Computed properties of BiSbSSe2 (Pm)

This crystal was built from Sb2SSe2 (R3m) by replacing 50% of the Sb by Bi in an ordered pattern.

How was it computed?
r2SCAN+D3(BJ): meta-GGA DFT (our DFT code), gave the structure
HSE06+D3(BJ): hybrid DFT (VASP), at the r2SCAN+D3(BJ) geometry
rVV10: plane-wave DFT (our DFT code), relaxed for itself

Computing times, on virtual CPUs of a shared AMD EPYC server
Method | k-points | One run
r2SCAN+D3(BJ) (our DFT code) | 7×4×3 | 1.7 min on 1 CPU
r2SCAN+D3(BJ) (VASP) | 7×4×3 | not given
rVV10 (our DFT code) | 7×4×3 | 77 s on 1 CPU
r2SCAN+D3(BJ)+SOC (our DFT code) | 7×4×3 | 2.3 min on 2 CPUs
HSE06+D3(BJ) (VASP) | 4×2×2 | not given
DD-r2SCANH (our DFT code) | 4×2×2 | 54 s on 2 CPUs
One run is the wall time to compute the 10-atom cell from scratch, at fixed geometry with those k-points, plus any analysis of its bands, orbitals and charges, which differs between methods. One run of DD-r2SCANH (our DFT code) leaves out the run for its permittivity.

Spin-orbit coupling is left out of the properties listed below, though the crystal holds Bi and Sb. The formation energy's elemental references include the S8 molecule.

What does the calculation predict?
Property | r2SCAN+D3(BJ) | HSE06+D3(BJ) | rVV10
Band gap (eV) | 0.62 | 0.83 | 0.28
Formation energy (eV/atom) | −0.360 | n/a | −0.343
Volume per atom (Å³) | 27.11 | n/a | 28.06
Bulk modulus (GPa) | 34 | n/a | 38

In r2SCAN+D3(BJ) the gap is direct in this ordered cell; the valence edge is mainly Se p and S p; the conduction edge is mainly Bi p and Sb p.

What is known of its stability?
At 0 K, rVV10 finds no imaginary vibration at the zone centre, though BEEF-vdW in the program VASP finds a vibration that is very soft or unstable.

Where are the atoms?
The crystal is monoclinic (Pm). Its primitive cell in extended XYZ format, in Å:
10
Lattice="-2.0197 -3.4982 0 -6.0688 3.5038 0.0003 2.0233 -1.1682 -9.5761" pbc="T T T"
S -3.965 2.289 -4.49
S -2.112 -1.113 -4.449
Se -6.009 1.137 -1.71
Se -2.079 1.2 -1.663
Se -0.018 -2.322 -7.76
Se -2.013 1.162 -7.761
Bi 0.009 -0.005 -0.138
Bi -0.008 0.005 -5.853
Sb -4.049 0.006 -0.11
Sb -4.02 -0.011 -5.839